Computed properties of Au2FeI4 (P-42m)

Au2FeI4 was derived from Ag2MnI4 (P-42m) by replacing Mn by Fe, then replacing Ag by Au.

Our DFT code relaxed the cell in rVV10, with our DFT code's soft PAW datasets, plane waves to 420 eV, Gaussian smearing of 0.1 eV. That geometry also served for the hybrid HSE06 (our DFT code). A copy was also relaxed with LDA+U (VASP; U = 5.3 eV on Fe d).

Computing times, on virtual CPUs of a shared AMD EPYC server
Method | k-points | One run
rVV10 (our DFT code) | 4×4×4 | 64 s on 1 CPU
LDA+U (VASP) | 4×4×4 | not given
r2SCAN+rVV10 (our DFT code) | 4×4×4 | 42 s on 2 CPUs
OFR2 (VASP) | 4×4×4 | not given
HSE12 (our DFT code) | 2×2×3 | 2.1 min on 1 CPU
HSE06 (our DFT code) | 4×4×4 | 61 s on 6 CPUs
PBEsol+DMFT (w2dynamics) | 6×6×6 | not given
One run is the wall time to compute the 7-atom cell from scratch, at fixed geometry with those k-points, plus any analysis of its bands, orbitals and charges, which differs between methods. DMFT's k-points and times are for primitive cells, which can have fewer atoms, and one run covers its bands and all the iterations of its loop.

A machine-learned potential finds that this structure, once disturbed, distorts and gains at least 12 meV per atom. Spin-orbit coupling is left out of the properties listed below, though the crystal holds I. The formation energy's elemental references include the I2 molecule. Bulk Au2FeI4 was computed with parallel spins. At its relaxed geometry under rVV10, the lower of two antiparallel starts ends about 25 meV per magnetic atom higher, and no other order was tried. The geometry comes from the rVV10 functional, which tends to make lattice constants too large, by up to about 3%.

The crystal is tetragonal (P-42m). Its primitive cell in POSCAR format:
Au2FeI4
1.0
6.0497 0 0
0 6.0497 0
0 0 6.4035
Fe Au I
1 2 4
Direct
0 0 0
0.5 0 0
0 0.5 0
0.2413 0.2413 0.2895
0.2413 0.7587 0.7105
0.7587 0.7587 0.2895
0.7587 0.2413 0.7105

Property | rVV10 | HSE06 | LDA+U
Band gap (eV) | 0.00 | 1.72 | 0.83
Formation energy (eV/atom) | −0.230 | n/a | n/a
Spin moment per atom (μB) | 0.57 | 0.57 | 0.57
Volume per atom (Å³) | 33.48 | n/a | 31.55
Harmonic-mean electron mass (m_e) | n/a | 0.412 | n/a

It has no band gap in rVV10. Dynamical mean-field theory (PBEsol+DMFT in w2dynamics; U = 7.2 eV and J = 0.82 eV on Fe d; a static U of 3 eV on I p) describes the paramagnet at 600 K. Such results depend on U and J, and a gap is typically 0.6 eV off. The paramagnet is an insulator, whose states are 67% Fe d just below the gap and 10% just above. It has a gap of about 1.1 eV and unscreened d moments of up to 3.9 μB.

At 0 K, rVV10 finds it unstable, with imaginary vibration at the zone centre (down to 35i cm⁻¹).